Computed properties of HfRuN (Pm)

This crystal was modelled from HfZrN (Pm; itself made from Hf2N by substitution) by replacing Zr by Ru.

We optimised the atoms and lattice with plane-wave r2SCAN in VASP, keeping the symmetry. For comparison we relaxed it with PBEsol (VASP) and the machine-learned potential PET-OMat-S.

Computing times, on virtual CPUs of a shared Intel Xeon server
Method | k-points | One run
r2SCAN (VASP) | 6×10×3 | not given
r2SCAN (GPAW) | 6×10×3 | 10 min on 8 CPUs
PBEsol (VASP) | 6×10×3 | not given
PET-OMat-S | n/a | under 1 s on 1 CPU
One run is the wall time to compute the 12-atom cell from scratch, at fixed geometry with those k-points, plus any analysis of its bands, orbitals and charges, which differs between methods.

A machine-learned potential finds that this structure, once disturbed, distorts and gains at least 25 meV per atom. The density of states is a broadened average over interpolated bands, and can be 20% or more from the value at the Fermi level itself.

The crystal is monoclinic (Pm). Its primitive cell in extended XYZ format, in Å:
12
Lattice="0 5.3222 0.0778 3.1952 0 0 0 -0.0622 -9.3675" pbc="T T T"
N 0 0.001 -0.086
N 1.598 2.527 -2.286
N 0 5.257 -4.39
N 1.598 2.664 -6.945
Ru 0 1.89 -1.371
Ru 0 3.344 -3.612
Ru 1.598 0.865 -3.472
Ru 0 3.492 -7.958
Hf 1.598 4.35 -1.165
Hf 0 1.778 -5.719
Hf 1.598 4.441 -5.702
Hf 1.598 0.982 -8.348

Method | Formation energy (eV/atom) | Volume per atom (Å³) | Density of states within 0.4 eV of E_F (states/eV per atom)
r2SCAN | −0.663 | 13.27 | 0.53
PBEsol | −0.678 | 12.99 | 0.57
PET-OMat-S | −0.591 | 13.37 | n/a

It has no band gap in r2SCAN, and the states at the Fermi level are mainly Ru d and Hf d.

At 0 K, PET-OMat-S finds it unstable, with imaginary vibration at the zone centre (down to 49i cm⁻¹).